PdAu8 (I4/mmm)

The starting structure is a calculated one from the Open Quantum Materials Database.

We optimised the atoms and lattice with plane-wave r2SCAN in our DFT code, keeping the symmetry. For comparison we relaxed it with PBEsol (our DFT code) and the machine-learned potential PET-MAD-S 1.6.

Computing times, on virtual CPUs of a shared AMD EPYC server
Method | k-points | One run
r2SCAN (our DFT code) | 8×8×8 | 85 s on 1 CPU
r2SCAN (VASP) | 8×8×8 | not given
PBEsol (our DFT code) | 8×8×8 | 58 s on 1 CPU
HSE06 (our DFT code) | 8×8×8 | 87 s on 16 CPUs
PET-MAD-S 1.6 | n/a | under 1 s on 1 CPU
One run is the wall time to compute the 9-atom cell from scratch, at fixed geometry with those k-points, plus any analysis of its bands, orbitals and charges, which differs between methods.

The density of states is a broadened average over interpolated bands, and can be 20% or more from the value at the Fermi level itself.

The crystal is tetragonal (I4/mmm). Its primitive cell in POSCAR format:
PdAu8
1.0
-4.3393 4.3393 2.0552
4.3393 -4.3393 2.0552
4.3393 4.3393 -2.0552
Pd Au
1 8
Direct
0 0 0
0.3352 0.3352 0.6704
0.6648 0.6648 0.3296
0.3352 0.6648 0
0.6648 0.3352 0
0 0.3315 0.3315
0 0.6685 0.6685
0.3315 0 0.3315
0.6685 0 0.6685

At 0 K, PBEsol finds no imaginary vibration at the zone centre.

Property | r2SCAN | PBEsol | PET-MAD-S 1.6
Formation energy (eV/atom) | −0.049 | −0.043 | −0.041
Volume per atom (Å³) | 17.20 | 16.70 | 17.48
Bulk modulus (GPa) | n/a | 179 | 121
Density of states at E_F (states/eV per atom) | 0.27 | 0.29 | n/a
Shear modulus (GPa) | n/a | 27 | 25
Debye temperature from elasticity (K) | n/a | 160 | 153
Highest phonon at Γ (cm⁻¹) | n/a | 154 | 138

It has no band gap in r2SCAN. It has none in HSE06 either.